Relaxed structures from a DFT study of La on Sc's site in Sc2O3 (Ia-3)

They can include metastable forms and reference structures, such as a clean host or a free molecule. Learned potentials proposed many of the starting structures, and made any amorphous part.

A periodic cell (LaO48Sc31), relaxed in r2SCAN:
80
Lattice="0 0 -9.8336 0 9.8336 0 9.8336 0 0" pbc="T T T"
La 0.007 0.007 -9.831
Sc 7.354 7.007 -9.805
Sc 2.524 7.65 -9.81
O 3.47 1.27 -8.903
O 6.278 3.641 -8.896
O 1.398 6.146 -8.891
O 8.308 8.473 -8.719
O 0.932 3.471 -8.567
O 8.705 1.528 -8.473
O 3.621 3.975 -8.455
O 5.84 6.29 -8.534
O 4.026 8.428 -8.544
O 6.145 0.945 -8.438
O 8.536 5.807 -8.437
O 1.362 8.706 -8.309
Sc 4.884 2.449 -7.73
Sc 9.804 7.307 -7.656
Sc 2.107 4.887 -7.387
Sc 7.006 4.905 -7.37
Sc 2.827 9.798 -7.359
Sc 7.648 0.027 -7.313
Sc 9.798 2.479 -7.009
Sc 4.928 7.365 -7.014
O 1.27 0.933 -6.367
O 8.527 3.994 -6.295
O 3.628 5.842 -6.322
O 6.191 8.891 -6.284
O 3.974 1.38 -6.215
O 5.839 3.515 -6.209
O 0.939 6.28 -6.197
O 8.885 8.432 -6.155
O 1.381 3.623 -5.863
O 8.428 1.294 -5.812
O 6.316 6.202 -5.845
O 3.542 8.528 -5.845
Sc 2.449 2.107 -4.952
Sc 4.916 -0.001 -4.92
Sc 7.363 2.823 -4.909
Sc 4.914 4.915 -4.92
Sc 9.832 4.917 -4.921
Sc 2.467 7.009 -4.932
Sc 7.382 7.725 -4.892
Sc 9.831 9.832 -4.923
O 6.29 1.303 -3.995
O 3.512 3.629 -3.997
O 8.45 6.21 -3.979
O 1.4 8.539 -4.031
O 0.944 1.399 -3.691
O 3.639 0.941 -3.558
O 8.891 3.552 -3.646
O 3.991 6.316 -3.635
O 5.858 8.451 -3.626
O 6.201 3.989 -3.52
O 1.302 5.84 -3.546
O 8.56 8.899 -3.479
Sc 4.902 2.467 -2.829
Sc 0.032 7.355 -2.829
Sc 7.007 0.033 -2.481
Sc 2.824 4.928 -2.472
Sc 7.723 4.944 -2.455
Sc 2.18 9.804 -2.53
Sc 0.026 2.525 -2.188
Sc 4.944 7.383 -2.112
O 8.472 1.121 -1.527
O 1.293 4.025 -1.408
O 6.209 5.857 -1.387
O 1.119 8.309 -1.365
O 3.682 8.886 -1.403
O 5.804 1.402 -1.299
O 3.991 3.542 -1.308
O 8.896 6.357 -1.277
O 1.528 1.365 -1.13
O 8.431 3.683 -0.951
O 3.551 6.192 -0.945
O 6.357 8.561 -0.941
Sc 7.304 2.182 -0.033
Sc 2.479 2.828 -0.037
Sc 4.915 4.917 -0.005
Sc 9.832 4.915 -0.004
Sc 4.914 9.832 -0.004

A periodic cell (LaO48Sc31, charge +2), relaxed in r2SCAN:
80
Lattice="0 0 -9.8336 0 9.8336 0 9.8336 0 0" pbc="T T T"
Sc 7.251 2.179 -9.762
Sc 9.824 4.849 -9.821
Sc 7.411 7.091 -9.805
Sc 2.704 7.521 -9.588
La 0.451 0.426 -9.352
O 3.389 1.255 -8.884
O 6.297 3.629 -8.863
O 1.399 6.062 -8.903
O 8.467 8.589 -8.819
O 0.934 3.371 -8.569
O 8.53 5.809 -8.464
O 5.88 6.314 -8.533
O 4.123 8.436 -8.496
O 6.072 0.921 -8.446
O 8.612 1.605 -8.396
O 3.661 3.997 -8.434
O 1.493 8.574 -8.275
Sc 4.871 2.458 -7.686
Sc 9.799 7.287 -7.701
Sc 7.018 4.913 -7.353
Sc 7.638 9.831 -7.354
Sc 2.113 4.866 -7.349
Sc 2.907 9.772 -7.273
Sc 4.953 7.324 -6.966
Sc 9.765 2.538 -6.925
O 1.247 0.904 -6.484
O 8.522 4.03 -6.255
O 3.616 5.832 -6.305
O 6.192 8.876 -6.281
O 3.985 1.369 -6.184
O 5.842 3.498 -6.194
O 0.939 6.278 -6.193
O 8.876 8.409 -6.227
O 8.428 1.278 -5.807
O 1.379 3.624 -5.835
O 6.307 6.168 -5.839
O 3.557 8.515 -5.786
Sc 2.476 2.125 -4.96
Sc 9.816 9.804 -4.983
Sc 7.366 2.804 -4.898
Sc 0.006 4.946 -4.889
Sc 4.915 4.897 -4.909
Sc 2.443 7.006 -4.898
Sc 7.359 7.705 -4.946
Sc 4.939 9.822 -4.888
O 6.317 1.271 -3.96
O 3.521 3.608 -3.979
O 8.426 6.212 -3.944
O 1.359 8.514 -3.937
O 0.956 1.409 -3.773
O 8.455 8.881 -3.664
O 8.911 3.541 -3.641
O 3.98 6.295 -3.62
O 5.827 8.429 -3.602
O 3.653 0.93 -3.525
O 6.217 3.975 -3.51
O 1.275 5.88 -3.499
Sc 9.711 7.402 -2.859
Sc 4.942 2.458 -2.814
Sc 2.12 0.064 -2.575
Sc 2.825 4.928 -2.481
Sc 7.008 9.762 -2.506
Sc 7.737 4.893 -2.442
Sc 0.146 2.539 -2.233
Sc 4.904 7.346 -2.097
O 8.932 0.593 -1.603
O 0.054 9.268 -1.628
O 1.309 4.056 -1.403
O 6.257 5.881 -1.387
O 5.952 1.366 -1.311
O 4.07 3.546 -1.302
O 8.96 6.326 -1.266
O 3.346 8.787 -1.288
O 1.668 1.492 -1.197
O 8.481 3.458 -0.999
O 3.589 6.143 -0.921
O 6.231 8.552 -0.94
Sc 4.856 0.029 -0.023
Sc 2.561 2.919 -0.042
Sc 4.997 4.924 -0.006

A periodic cell (LaO48Sc31, charge +1, atomic moments summing to 0.9 μB), relaxed in r2SCAN:
80
Lattice="0 0 -9.8336 0 9.8336 0 9.8336 0 0" pbc="T T T"
Sc 7.35 7.007 -9.805
Sc 2.529 7.644 -9.81
O 3.465 1.267 -8.905
O 6.277 3.641 -8.893
O 1.401 6.147 -8.89
O 8.306 8.475 -8.712
O 0.931 3.469 -8.57
O 8.703 1.526 -8.476
O 3.621 3.973 -8.455
O 5.84 6.29 -8.535
O 4.023 8.427 -8.545
O 6.145 0.946 -8.434
O 8.537 5.81 -8.434
O 1.36 8.702 -8.309
Sc 4.881 2.453 -7.725
Sc 9.803 7.302 -7.648
Sc 2.113 4.884 -7.383
Sc 7.006 4.904 -7.367
Sc 2.828 9.797 -7.357
Sc 7.64 0.029 -7.307
Sc 9.798 2.481 -7.01
Sc 4.929 7.362 -7.015
O 1.267 0.931 -6.369
O 8.529 3.993 -6.296
O 3.63 5.841 -6.323
O 6.191 8.888 -6.283
O 3.972 1.38 -6.216
O 5.838 3.514 -6.207
O 0.942 6.278 -6.196
O 8.884 8.429 -6.153
O 1.381 3.622 -5.865
O 8.427 1.294 -5.815
O 6.317 6.201 -5.844
O 3.541 8.529 -5.846
Sc 2.454 2.112 -4.956
Sc 4.915 -0.001 -4.92
Sc 7.359 2.824 -4.908
Sc 4.914 4.916 -4.92
Sc 9.832 4.917 -4.921
Sc 2.47 7.009 -4.933
Sc 7.377 7.72 -4.888
Sc 9.831 9.832 -4.922
O 6.289 1.303 -3.995
O 3.511 3.631 -3.998
O 8.449 6.211 -3.976
O 1.401 8.538 -4.028
O 0.946 1.402 -3.691
O 3.639 0.944 -3.559
O 8.888 3.554 -3.646
O 3.992 6.318 -3.636
O 5.86 8.451 -3.626
O 6.199 3.991 -3.519
O 1.3 5.841 -3.546
O 8.563 8.9 -3.475
Sc 4.901 2.47 -2.829
Sc 0.031 7.352 -2.829
Sc 7.006 0.034 -2.485
Sc 2.824 4.929 -2.476
Sc 7.717 4.947 -2.459
Sc 2.189 9.8 -2.535
Sc 0.026 2.529 -2.195
Sc 4.948 7.38 -2.117
O 8.474 1.125 -1.529
O 1.292 4.023 -1.41
O 6.21 5.86 -1.387
O 1.122 8.309 -1.363
O 3.684 8.885 -1.407
O 5.807 1.404 -1.298
O 3.991 3.542 -1.308
O 8.897 6.36 -1.273
O 1.529 1.362 -1.136
O 8.428 3.683 -0.953
O 3.553 6.192 -0.948
O 6.363 8.565 -0.939
La 0.005 0.004 0
Sc 7.3 2.188 -0.034
Sc 2.482 2.829 -0.037
Sc 4.915 4.917 -0.005
Sc 9.832 4.915 -0.005
Sc 4.915 9.832 -0.005

A periodic cell (LaO48Sc31), relaxed in r2SCAN:
80
Lattice="0 0 -9.8336 0 9.8336 0 9.8336 0 0" pbc="T T T"
Sc 7.373 2.096 -9.831
O 3.648 1.364 -9.025
O 6.322 3.621 -8.899
O 1.39 6.155 -8.913
O 8.369 8.522 -8.895
O 8.907 1.375 -8.553
O 4.014 8.307 -8.643
O 1.146 8.752 -8.584
O 0.947 3.5 -8.539
O 8.54 5.819 -8.462
O 5.875 6.283 -8.545
O 6.212 0.926 -8.441
O 3.637 3.994 -8.445
Sc 4.949 2.483 -7.736
Sc 9.778 7.324 -7.741
Sc 2.115 4.918 -7.376
Sc 7.018 4.919 -7.378
La 2.71 9.831 -7.377
Sc 7.724 9.832 -7.377
Sc 9.778 2.51 -7.014
Sc 4.952 7.351 -7.02
O 8.539 4.017 -6.294
O 3.638 5.841 -6.308
O 6.212 8.905 -6.314
O 1.147 1.082 -6.174
O 5.876 3.551 -6.211
O 0.948 6.338 -6.215
O 8.909 8.457 -6.202
O 4.013 1.524 -6.114
O 8.369 1.312 -5.86
O 6.322 6.213 -5.853
O 1.39 3.68 -5.84
O 3.651 8.467 -5.729
Sc 4.949 0.027 -4.884
Sc 9.766 0.049 -4.866
Sc 2.439 2.174 -4.852
Sc 7.369 2.834 -4.906
Sc 0.005 4.938 -4.915
Sc 4.923 4.92 -4.917
Sc 2.474 7.008 -4.897
Sc 7.376 7.739 -4.923
O 6.326 1.307 -3.957
O 3.53 3.651 -3.963
O 8.433 6.213 -3.987
O 1.379 8.567 -4.03
O 0.933 1.404 -3.566
O 8.908 3.532 -3.623
O 3.993 6.298 -3.622
O 5.864 8.449 -3.628
O 3.627 0.958 -3.498
O 6.209 3.987 -3.519
O 1.294 5.861 -3.517
O 8.529 8.896 -3.511
Sc 4.925 2.465 -2.801
Sc 9.831 7.376 -2.838
Sc 2.103 0.001 -2.461
Sc 7.017 0.002 -2.46
Sc 2.818 4.916 -2.46
Sc 7.737 4.916 -2.461
Sc 9.829 2.459 -2.083
Sc 4.925 7.368 -2.121
O 8.528 0.941 -1.41
O 1.294 3.97 -1.404
O 6.208 5.844 -1.402
O 0.932 8.432 -1.357
O 3.627 8.875 -1.423
O 5.863 1.386 -1.293
O 3.992 3.534 -1.298
O 8.906 6.301 -1.3
O 3.53 6.182 -0.959
O 6.326 8.528 -0.966
O 1.378 1.268 -0.891
O 8.433 3.621 -0.934
Sc 2.438 7.661 -0.074
Sc 9.768 9.787 -0.057
Sc 2.474 2.826 -0.02
Sc 0.005 4.896 -0.007
Sc 4.923 4.913 -0.004
Sc 7.368 7 -0.018
Sc 4.948 9.807 -0.034

A periodic cell (LaO48Sc31, charge +2), relaxed in r2SCAN:
80
Lattice="0 0 -9.8336 0 9.8336 0 9.8336 0 0" pbc="T T T"
O 3.666 1.384 -9.059
O 6.327 3.637 -8.9
O 8.415 8.522 -8.906
O 1.376 6.357 -8.839
O 3.996 8.276 -8.674
O 8.815 1.451 -8.604
O 0.943 3.569 -8.57
O 3.636 4.015 -8.454
O 5.887 6.292 -8.539
O 6.189 0.922 -8.434
O 8.547 5.821 -8.446
O 0.762 9.336 -7.937
Sc 4.97 2.523 -7.747
Sc 9.704 7.285 -7.632
La 2.952 -0.001 -7.376
Sc 2.116 4.917 -7.375
Sc 7.024 4.918 -7.376
Sc 7.715 9.832 -7.376
Sc 9.703 2.547 -7.121
Sc 4.97 7.311 -7.005
O 0.753 0.485 -6.823
O 8.548 4.014 -6.308
O 3.636 5.821 -6.295
O 6.189 8.911 -6.317
O 5.888 3.544 -6.213
O 0.943 6.265 -6.181
O 3.999 1.557 -6.078
O 8.814 8.379 -6.148
O 1.377 3.474 -5.913
O 8.416 1.312 -5.846
O 6.325 6.198 -5.85
O 3.666 8.449 -5.692
Sc 7.383 2.819 -4.908
Sc 0.017 4.89 -4.893
Sc 4.954 4.923 -4.913
Sc 2.488 6.989 -4.877
Sc 7.359 7.686 -4.89
Sc 4.987 0.008 -4.839
Sc 2.56 2.237 -4.769
Sc 9.716 9.779 -4.84
O 6.351 1.297 -3.951
O 8.474 6.19 -3.974
O 1.381 8.543 -3.976
O 3.559 3.67 -3.943
O 0.958 1.38 -3.724
O 8.914 3.515 -3.63
O 4.012 6.291 -3.622
O 5.886 8.45 -3.616
O 3.661 0.975 -3.456
O 6.227 3.986 -3.52
O 1.31 5.84 -3.503
O 8.548 8.864 -3.483
Sc 4.974 2.475 -2.774
Sc 0.02 7.35 -2.79
Sc 2.125 0 -2.459
Sc 7.039 0.001 -2.458
Sc 2.839 4.916 -2.458
Sc 7.743 4.915 -2.46
Sc 0.02 2.482 -2.128
Sc 4.974 7.359 -2.143
O 3.661 8.86 -1.461
O 8.547 0.97 -1.434
O 1.311 3.99 -1.415
O 6.227 5.845 -1.399
O 5.885 1.386 -1.3
O 4.012 3.541 -1.296
O 8.913 6.315 -1.289
O 0.958 8.453 -1.195
O 3.559 6.164 -0.975
O 6.35 8.537 -0.966
O 1.381 1.291 -0.942
O 8.473 3.641 -0.945
Sc 2.559 7.596 -0.151
Sc 9.717 0.053 -0.079
Sc 4.987 9.825 -0.078
Sc 7.358 2.147 -0.027
Sc 2.488 2.845 -0.039
Sc 0.016 4.943 -0.026
Sc 4.954 4.911 -0.004
Sc 7.382 7.015 -0.012

A periodic cell (LaO48Sc31, charge +4), relaxed in r2SCAN:
80
Lattice="0 0 -9.8336 0 9.8336 0 9.8336 0 0" pbc="T T T"
O 3.662 1.379 -9.055
O 6.328 3.646 -8.9
O 8.438 8.542 -8.905
O 1.37 6.363 -8.83
O 8.816 1.457 -8.613
O 0.945 3.577 -8.576
O 3.964 8.292 -8.644
O 3.636 4.019 -8.462
O 5.873 6.314 -8.544
O 6.187 0.923 -8.434
O 8.534 5.824 -8.444
O 0.741 9.337 -7.921
Sc 4.966 2.534 -7.769
Sc 9.704 7.253 -7.606
La 2.961 0.001 -7.369
Sc 7.703 0.003 -7.374
Sc 2.127 4.916 -7.374
Sc 7.019 4.917 -7.377
Sc 9.698 2.575 -7.139
Sc 4.969 7.301 -6.99
O 0.735 0.467 -6.843
O 8.535 4.019 -6.316
O 3.636 5.819 -6.287
O 6.187 8.907 -6.316
O 5.869 3.521 -6.205
O 0.945 6.257 -6.173
O 3.976 1.555 -6.111
O 8.81 8.372 -6.142
O 8.443 1.302 -5.857
O 1.37 3.467 -5.922
O 6.327 6.185 -5.85
O 3.665 8.453 -5.693
Sc 7.382 2.815 -4.901
Sc 0.018 4.886 -4.888
Sc 4.949 4.919 -4.905
Sc 2.489 6.992 -4.875
Sc 7.368 7.664 -4.878
Sc 2.541 2.25 -4.762
Sc 4.995 9.818 -4.824
Sc 9.714 9.76 -4.82
O 6.364 1.287 -3.964
O 8.479 6.181 -3.968
O 1.384 8.541 -3.97
O 3.556 3.665 -3.938
O 0.96 1.377 -3.728
O 8.916 3.511 -3.637
O 4.012 6.294 -3.621
O 5.895 8.443 -3.607
O 3.666 0.973 -3.47
O 6.23 3.977 -3.522
O 1.312 5.832 -3.502
O 8.553 8.85 -3.472
Sc 4.972 2.477 -2.773
Sc 0.024 7.343 -2.781
Sc 2.138 0 -2.463
Sc 7.054 0.005 -2.459
Sc 2.84 4.917 -2.458
Sc 7.742 4.914 -2.461
Sc 0.022 2.489 -2.138
Sc 4.972 7.354 -2.145
O 3.67 8.86 -1.45
O 8.555 0.984 -1.449
O 1.311 3.994 -1.414
O 6.232 5.858 -1.398
O 5.89 1.389 -1.305
O 4.015 3.538 -1.294
O 8.915 6.316 -1.282
O 0.965 8.457 -1.194
O 3.558 6.168 -0.977
O 1.387 1.295 -0.95
O 8.478 3.647 -0.95
O 6.369 8.549 -0.949
Sc 2.539 7.585 -0.158
Sc 4.99 0.016 -0.087
Sc 9.719 0.075 -0.105
Sc 7.364 2.165 -0.035
Sc 2.491 2.847 -0.043
Sc 0.018 4.944 -0.032
Sc 4.949 4.916 -0.011
Sc 7.386 7.014 -0.015

A periodic cell (LaO48Sc31, charge +1, atomic moments summing to 0.9 μB), relaxed in r2SCAN:
80
Lattice="0 0 -9.8336 0 9.8336 0 9.8336 0 0" pbc="T T T"
O 3.656 1.367 -9.028
O 6.329 3.63 -8.901
O 1.391 6.164 -8.911
O 8.392 8.528 -8.898
O 8.909 1.38 -8.552
O 3.997 8.314 -8.626
O 1.165 8.766 -8.576
O 0.951 3.501 -8.538
O 8.538 5.825 -8.452
O 5.869 6.301 -8.545
O 6.219 0.929 -8.445
O 3.64 4 -8.449
Sc 4.957 2.496 -7.762
Sc 9.78 7.319 -7.724
La 2.728 0.003 -7.376
Sc 2.119 4.915 -7.374
Sc 7.02 4.915 -7.376
Sc 7.724 9.832 -7.377
Sc 9.78 2.515 -7.023
Sc 4.955 7.336 -7.001
O 8.534 4.012 -6.3
O 3.639 5.839 -6.302
O 6.216 8.9 -6.308
O 1.16 1.066 -6.178
O 5.864 3.531 -6.206
O 0.951 6.333 -6.213
O 8.91 8.452 -6.2
O 4.003 1.523 -6.131
O 8.384 1.305 -5.858
O 1.387 3.67 -5.84
O 6.326 6.202 -5.85
O 3.651 8.467 -5.725
Sc 4.963 0.003 -4.869
Sc 9.766 0.034 -4.859
Sc 7.372 2.826 -4.899
Sc 0.006 4.932 -4.914
Sc 4.921 4.916 -4.907
Sc 2.476 7.003 -4.891
Sc 7.383 7.728 -4.919
Sc 2.427 2.18 -4.838
O 6.33 1.298 -3.959
O 3.53 3.647 -3.963
O 8.438 6.208 -3.981
O 1.387 8.563 -4.009
O 0.933 1.403 -3.577
O 8.91 3.53 -3.627
O 3.995 6.295 -3.618
O 5.873 8.442 -3.623
O 3.632 0.958 -3.504
O 6.211 3.982 -3.519
O 1.293 5.857 -3.517
O 8.536 8.889 -3.508
Sc 4.93 2.469 -2.798
Sc 9.83 7.362 -2.828
Sc 2.115 0.004 -2.458
Sc 7.025 0 -2.457
Sc 2.817 4.915 -2.458
Sc 7.734 4.914 -2.459
Sc -0.001 2.468 -2.087
Sc 4.934 7.364 -2.12
O 8.535 0.945 -1.409
O 1.295 3.974 -1.4
O 6.213 5.848 -1.399
O 3.635 8.876 -1.42
O 5.87 1.389 -1.295
O 3.995 3.536 -1.299
O 8.91 6.3 -1.291
O 0.936 8.43 -1.339
O 3.533 6.186 -0.957
O 6.332 8.532 -0.959
O 1.385 1.273 -0.903
O 8.439 3.623 -0.935
Sc 2.438 7.654 -0.081
Sc 9.767 9.811 -0.059
Sc 7.38 2.104 0
Sc 2.478 2.83 -0.024
Sc 0.007 4.896 -0.005
Sc 4.924 4.918 -0.009
Sc 7.373 7.007 -0.017
Sc 4.963 9.825 -0.046

A periodic cell (LaO48Sc31, charge +3, atomic moments summing to 0.9 μB), relaxed in r2SCAN:
80
Lattice="0 0 -9.8336 0 9.8336 0 9.8336 0 0" pbc="T T T"
O 3.662 1.378 -9.053
O 6.326 3.646 -8.902
O 8.445 8.538 -8.899
O 1.372 6.368 -8.829
O 8.814 1.455 -8.61
O 0.946 3.573 -8.576
O 3.965 8.289 -8.644
O 3.636 4.014 -8.467
O 5.877 6.315 -8.542
O 6.184 0.925 -8.442
O 8.537 5.817 -8.446
O 0.759 9.337 -7.921
Sc 4.972 2.533 -7.77
Sc 9.701 7.255 -7.613
La 2.979 0.005 -7.362
Sc 7.702 0.003 -7.376
Sc 2.123 4.914 -7.378
Sc 7.02 4.917 -7.376
Sc 9.697 2.574 -7.136
Sc 4.968 7.3 -6.981
O 0.752 0.477 -6.841
O 8.537 4.019 -6.309
O 3.634 5.814 -6.286
O 6.185 8.907 -6.312
O 5.874 3.52 -6.207
O 0.946 6.257 -6.176
O 3.975 1.558 -6.104
O 8.811 8.377 -6.146
O 8.447 1.301 -5.857
O 1.371 3.465 -5.923
O 6.325 6.186 -5.849
O 3.663 8.456 -5.694
Sc 7.388 2.814 -4.901
Sc 0.023 4.886 -4.886
Sc 4.949 4.917 -4.905
Sc 2.484 6.988 -4.872
Sc 7.365 7.673 -4.883
Sc 2.528 2.236 -4.757
Sc 4.99 9.825 -4.826
Sc 9.715 9.763 -4.819
O 6.362 1.288 -3.962
O 8.48 6.186 -3.97
O 1.382 8.543 -3.977
O 3.552 3.663 -3.941
O 0.955 1.374 -3.721
O 8.913 3.514 -3.636
O 4.014 6.29 -3.619
O 5.894 8.448 -3.611
O 3.664 0.978 -3.468
O 6.23 3.978 -3.523
O 1.312 5.837 -3.506
O 8.552 8.851 -3.472
Sc 4.975 2.477 -2.774
Sc 0.028 7.342 -2.785
Sc 2.132 -0.001 -2.464
Sc 7.05 0 -2.457
Sc 2.836 4.917 -2.458
Sc 7.745 4.916 -2.459
Sc 0.026 2.492 -2.135
Sc 4.974 7.357 -2.143
O 3.664 8.856 -1.451
O 8.552 0.983 -1.45
O 1.311 3.995 -1.413
O 6.231 5.857 -1.395
O 5.891 1.386 -1.305
O 4.014 3.543 -1.296
O 8.915 6.316 -1.284
O 0.958 8.46 -1.198
O 3.554 6.171 -0.974
O 1.382 1.289 -0.949
O 8.48 3.647 -0.949
O 6.363 8.543 -0.949
Sc 2.529 7.599 -0.16
Sc 4.988 0.008 -0.092
Sc 9.716 0.072 -0.103
Sc 7.366 2.159 -0.035
Sc 2.482 2.843 -0.048
Sc 0.024 4.944 -0.032
Sc 4.951 4.918 -0.011
Sc 7.391 7.014 -0.016

A periodic cell (LaO96Sc63), relaxed in r2SCAN:
160
Lattice="-9.8336 -9.8336 0 -9.8336 0 -9.8336 0 -9.8336 -9.8336" pbc="T T T"
La -19.66 -19.658 -19.658
O -11.363 -11.194 -18.55
O -13.828 -13.373 -18.37
O -16.038 -15.69 -18.28
Sc -12.657 -14.766 -17.205
Sc -12.014 -9.8 -17.142
Sc -14.755 -12.298 -16.855
Sc -9.861 -7.348 -16.837
O -16.04 -13.821 -16.153
O -8.559 -8.894 -16.178
O -13.481 -10.776 -16.121
O -15.689 -18.28 -16.039
O -13.822 -16.153 -16.041
O -10.778 -11.228 -15.991
O -18.28 -16.038 -15.69
O -13.356 -13.463 -15.685
O -11.227 -8.535 -15.64
Sc -12.298 -16.855 -14.756
Sc -14.752 -14.752 -14.752
Sc -17.204 -12.657 -14.767
Sc -7.381 -7.73 -14.762
Sc -12.292 -11.943 -14.731
Sc -9.832 -9.837 -14.749
O -13.372 -18.37 -13.828
O -16.153 -16.04 -13.822
O -11.222 -13.455 -13.811
O -8.431 -11.121 -13.813
O -13.358 -8.539 -13.811
O -10.775 -16.12 -13.482
O -15.684 -13.357 -13.463
O -13.811 -11.222 -13.456
O -8.891 -8.437 -13.469
O -10.771 -6.304 -13.455
O -13.463 -15.685 -13.358
O -18.37 -13.829 -13.373
O -8.539 -13.812 -13.359
O -6.212 -8.896 -13.364
O -11.119 -10.767 -13.337
Sc -14.766 -17.205 -12.658
Sc -9.827 -12.287 -12.643
Sc -16.854 -14.755 -12.299
Sc -11.943 -14.73 -12.292
Sc -12.642 -9.827 -12.287
Sc -7.723 -9.834 -12.292
Sc -2.826 -9.807 -12.318
Sc -11.937 -4.905 -12.286
Sc -9.8 -17.141 -12.015
Sc -14.73 -12.291 -11.944
Sc -4.905 -12.285 -11.937
Sc -9.834 -7.376 -11.945
O -11.193 -18.549 -11.363
O -8.535 -15.64 -11.228
O -13.455 -13.811 -11.223
O -18.549 -11.362 -11.193
O -15.99 -10.778 -11.229
O -6.199 -10.776 -11.231
O -11.121 -8.889 -11.226
O -8.546 -5.856 -11.237
O -10.767 -13.337 -11.119
O -8.89 -11.226 -11.122
O -13.812 -8.431 -11.121
O -4.026 -8.44 -11.132
O -5.855 -6.309 -11.129
O -10.773 -3.491 -11.108
O -11.228 -15.991 -10.78
O -16.12 -13.482 -10.776
O -6.303 -13.455 -10.772
O -13.337 -11.119 -10.768
O -3.491 -11.108 -10.774
O -8.441 -8.546 -10.778
O -11.23 -6.2 -10.777
Sc -7.348 -16.837 -9.861
Sc -2.526 -7.653 -9.867
Sc -9.837 -14.749 -9.833
Sc -12.287 -12.642 -9.827
Sc -17.14 -12.015 -9.801
Sc -7.376 -11.944 -9.834
Sc -14.748 -9.832 -9.838
Sc -9.834 -9.834 -9.834
Sc -4.919 -9.835 -9.831
Sc -12.291 -7.723 -9.834
Sc -7.38 -7.026 -9.842
Sc -9.83 -4.92 -9.835
Sc -4.917 -4.917 -9.834
Sc -12.317 -2.828 -9.807
O -8.437 -13.468 -8.891
O -11.226 -11.121 -8.89
O -16.178 -8.559 -8.893
O -6.331 -8.548 -8.9
O -13.364 -6.213 -8.896
O -3.548 -6.186 -8.892
O -8.439 -3.678 -8.89
O -8.893 -16.178 -8.56
O -13.812 -13.359 -8.539
O -15.639 -11.227 -8.536
O -5.855 -11.237 -8.547
O -10.778 -8.442 -8.546
O -1.122 -8.298 -8.469
O -8.9 -6.331 -8.549
O -11.121 -13.812 -8.431
O -8.546 -10.778 -8.443
O -13.469 -8.892 -8.437
O -3.678 -8.89 -8.44
O -6.212 -5.856 -8.445
O -11.132 -4.026 -8.44
O -8.469 -1.123 -8.3
Sc -9.834 -12.292 -7.724
Sc -14.762 -7.382 -7.731
Sc -4.937 -7.376 -7.724
Sc -9.866 -2.527 -7.653
Sc -7.73 -14.762 -7.382
Sc -11.944 -9.834 -7.376
Sc -7.026 -9.841 -7.381
Sc -7.724 -4.937 -7.376
Sc -2.812 -4.913 -7.37
Sc -16.837 -9.861 -7.348
Sc -9.841 -7.381 -7.026
Sc -4.901 -2.463 -7.01
O -13.454 -10.772 -6.304
O -8.548 -8.9 -6.332
O -11.128 -5.855 -6.31
O -1.297 -5.837 -6.293
O -6.204 -3.982 -6.311
O -8.896 -13.363 -6.212
O -10.776 -11.23 -6.2
O -5.856 -8.445 -6.212
O -3.983 -6.31 -6.205
O -8.892 -3.548 -6.186
O -6.309 -11.129 -5.856
O -11.236 -8.547 -5.856
O -8.445 -6.212 -5.857
O -3.514 -3.627 -5.846
O -6.292 -1.298 -5.838
Sc -12.285 -11.937 -4.906
Sc -9.835 -9.831 -4.92
Sc -4.917 -9.834 -4.917
Sc -7.375 -7.724 -4.937
Sc -2.463 -7.01 -4.901
Sc -9.833 -4.917 -4.918
Sc -4.915 -4.915 -4.916
Sc 0 -4.916 -4.916
Sc -7.369 -2.812 -4.913
Sc -4.915 0 -4.916
O -8.44 -11.132 -4.026
O -6.311 -6.204 -3.983
O -1.387 -3.628 -3.976
O -8.89 -8.44 -3.678
O -5.845 -3.514 -3.628
O -3.976 -1.387 -3.628
O -11.107 -10.774 -3.491
O -6.186 -8.891 -3.548
O -3.627 -5.846 -3.515
Sc -9.806 -12.317 -2.827
Sc -4.912 -7.369 -2.813
Sc -7.652 -9.867 -2.527
Sc -7.009 -4.901 -2.464
O -3.628 -3.977 -1.388
O -5.837 -6.292 -1.298
O -8.298 -8.469 -1.123
Sc -4.916 -4.916 -0.001
